Relaxed structures: Mo2B

Biaxial strain was applied to Mo2B in the (100) plane. Positive strain is tensile. The atoms and the rest of the lattice relaxed, so that the only stress is the imposed one.

Mo2B (I4/mcm), -3% biaxial strain in the (100) plane, relaxed in r2SCAN (VASP):
{"group": "Ibam", "cell": {"a": 5.377, "b": 5.694, "c": 4.615}, "sites": [["B", "4a", 0, 0, 0.25], ["Mo", "8j", 0.1678, 0.3294, 0]]}

Mo2B (I4/mcm), -3% biaxial strain in the (100) plane, relaxed in PBEsol (VASP):
{"group": "Ibam", "cell": {"a": 5.342, "b": 5.659, "c": 4.592}, "sites": [["B", "4a", 0, 0, 0.25], ["Mo", "8j", 0.1673, 0.3298, 0]]}

Mo2B (I4/mcm), -1.5% biaxial strain in the (100) plane, relaxed in r2SCAN (VASP):
{"group": "Ibam", "cell": {"a": 5.461, "b": 5.616, "c": 4.686}, "sites": [["B", "4a", 0, 0, 0.25], ["Mo", "8j", 0.1687, 0.3299, 0]]}

Mo2B (I4/mcm), -1.5% biaxial strain in the (100) plane, relaxed in PBEsol (VASP):
{"group": "Ibam", "cell": {"a": 5.424, "b": 5.579, "c": 4.663}, "sites": [["B", "4a", 0, 0, 0.25], ["Mo", "8j", 0.1683, 0.3303, 0]]}

Mo2B (I4/mcm), +1.5% biaxial strain in the (100) plane, relaxed in r2SCAN (VASP):
{"group": "Ibam", "cell": {"a": 5.48, "b": 5.627, "c": 4.829}, "sites": [["B", "4a", 0, 0, 0.25], ["Mo", "8j", 0.1695, 0.3291, 0.5]]}

Mo2B (I4/mcm), +1.5% biaxial strain in the (100) plane, relaxed in PBEsol (VASP):
{"group": "Ibam", "cell": {"a": 5.443, "b": 5.59, "c": 4.805}, "sites": [["B", "4a", 0, 0, 0.25], ["Mo", "8j", 0.1692, 0.3295, 0.5]]}

Mo2B (I4/mcm), +3% biaxial strain in the (100) plane, relaxed in r2SCAN (VASP):
{"group": "Ibam", "cell": {"a": 5.423, "b": 5.71, "c": 4.9}, "sites": [["B", "4a", 0, 0, 0.25], ["Mo", "8j", 0.1693, 0.3279, 0.5]]}

Mo2B (I4/mcm), +3% biaxial strain in the (100) plane, relaxed in PBEsol (VASP):
{"group": "Ibam", "cell": {"a": 5.385, "b": 5.672, "c": 4.876}, "sites": [["B", "4a", 0, 0, 0.25], ["Mo", "8j", 0.1691, 0.3282, 0.5]]}

Mo2B (I4/mcm), +3% biaxial strain in the (100) plane, other dimensions held, relaxed in r2SCAN (VASP):
{"group": "Ibam", "cell": {"a": 5.544, "b": 5.71, "c": 4.9}, "sites": [["B", "4a", 0, 0, 0.25], ["Mo", "8j", 0.17, 0.3284, 0.5]]}

Mo2B (I4/mcm), +3% biaxial strain in the (100) plane, other dimensions held, relaxed in PBEsol (VASP):
{"group": "Ibam", "cell": {"a": 5.507, "b": 5.672, "c": 4.876}, "sites": [["B", "4a", 0, 0, 0.25], ["Mo", "8j", 0.1697, 0.3288, 0.5]]}
